Crystal record: CoAl2 (Fddd)

This crystal was built from CoIn2 (C2/c) by replacing In by Al.

Structure relaxed by PBEsol in the program GPAW. Relaxed separately: the machine-learned potential PET-OMat-S.

Computing times, on virtual CPUs of a shared server
Method | k-points | One run
PBEsol (GPAW) | 8×8×4 | 5.3 min on 6 CPUs
PET-OMat-S | n/a | under 1 s on 1 CPU
One run is the wall time to compute the 12-atom cell from scratch, at fixed geometry with those k-points, plus any analysis of its bands, orbitals and charges, which differs between methods.

The density of states is a broadened average over interpolated bands, and can be 20% or more from the value at the Fermi level itself. The properties listed below are for a state with no moment on Co.

The crystal is orthorhombic (Fddd). Its primitive cell in extended XYZ format, in Å:
12
Lattice="2.3441 -4.3391 -0.0021 2.3441 4.3391 -0.0021 -2.3371 0 8.0295" pbc="T T T"
Co 1.765 1.085 7.961
Co -0.582 1.085 4.079
Co 0.586 -1.085 0.064
Co 2.934 -1.085 3.946
Al 0.593 -1.085 7.491
Al 0.59 -1.085 4.549
Al 1.759 1.085 0.534
Al 1.761 1.085 3.477
Al 1.76 -1.905 2.005
Al 1.76 4.074 2.005
Al 0.591 1.905 6.02
Al 0.591 -4.074 6.02

At 0 K, PET-OMat-S finds no imaginary vibration in a supercell of 48 atoms.

Formation energy (eV/atom): PBEsol gives −0.439, PET-OMat-S gives −0.421
Volume per atom (Å³): PBEsol gives 13.61, PET-OMat-S gives 13.98
Bulk modulus (GPa): PET-OMat-S gives 111
Density of states within 0.4 eV of E_F (states/eV per atom): PBEsol gives 0.63

It has no band gap in PBEsol, and the states at the Fermi level are mainly Co d.